Relaxed structures: Ti2PtSe2Te4

A uniaxial stress strained Ti2PtSe2Te4 along [11-20]. Positive strain is tensile. The atoms and the rest of the lattice relaxed, so that the only stress is the imposed one.

Ti2PtSe2Te4 (P3m1), -1.5% uniaxial strain along [11-20], relaxed in rev-vdW-DF2 (VASP):
{"group": "Cm", "cell": {"a": 6.623, "b": 3.751, "c": 18.142, "beta": 90.51}, "sites": [["Pt", "2a", 0.4996, 0.5, 0.8352], ["Se", "2a", 0.1653, 0.5, 0.0797], ["Se", "2a", 0.1676, 0.5, 0.4191], ["Te", "2a", 0.1674, 0.5, 0.7519], ["Te", "2a", 0.3317, 0, 0.9199], ["Te", "2a", 0.3332, 0, 0.2531], ["Te", "2a", 0.3352, 0, 0.5914], ["Ti", "2a", 0.0012, 0, 0.4942], ["Ti", "2a", 0.4989, 0.5, 0.1556]]}

Ti2PtSe2Te4 (P3m1), -3% uniaxial strain along [11-20], relaxed in rev-vdW-DF2 (VASP):
{"group": "Cm", "cell": {"a": 6.647, "b": 3.694, "c": 18.295, "beta": 90.99}, "sites": [["Pt", "2a", 0.4992, 0.5, 0.8364], ["Se", "2a", 0.164, 0.5, 0.08], ["Se", "2a", 0.1684, 0.5, 0.4178], ["Te", "2a", 0.168, 0.5, 0.7529], ["Te", "2a", 0.3302, 0, 0.9211], ["Te", "2a", 0.3331, 0, 0.253], ["Te", "2a", 0.3369, 0, 0.5899], ["Ti", "2a", 0.0022, 0, 0.493], ["Ti", "2a", 0.498, 0.5, 0.1559]]}

Ti2PtSe2Te4 (P3m1), -4.5% uniaxial strain along [11-20], relaxed in rev-vdW-DF2 (VASP):
{"group": "Cm", "cell": {"a": 6.661, "b": 3.637, "c": 18.582, "beta": 91.45}, "sites": [["Pt", "2a", 0.4988, 0.5, 0.8395], ["Se", "2a", 0.1624, 0.5, 0.0807], ["Se", "2a", 0.1693, 0.5, 0.4157], ["Te", "2a", 0.169, 0.5, 0.7557], ["Te", "2a", 0.3285, 0, 0.9236], ["Te", "2a", 0.3326, 0, 0.2523], ["Te", "2a", 0.3391, 0, 0.5865], ["Ti", "2a", 0.0034, 0, 0.4901], ["Ti", "2a", 0.497, 0.5, 0.156]]}

Ti2PtSe2Te4 (P3m1), -4.5% uniaxial strain along [11-20], other dimensions held, relaxed in rev-vdW-DF2 (VASP):
{"group": "Cm", "cell": {"a": 6.596, "b": 3.637, "c": 18.013, "beta": 90.0}, "sites": [["Pt", "2a", 0.4973, 0.5, 0.1637], ["Se", "2a", 0.1653, 0.5, 0.9216], ["Se", "2a", 0.1766, 0.5, 0.5844], ["Te", "2a", 0.1713, 0.5, 0.2497], ["Te", "2a", 0.3231, 0, 0.0764], ["Te", "2a", 0.3266, 0, 0.7449], ["Te", "2a", 0.3373, 0, 0.4087], ["Ti", "2a", 0.0065, 0, 0.5071], ["Ti", "2a", 0.4961, 0.5, 0.8435]]}
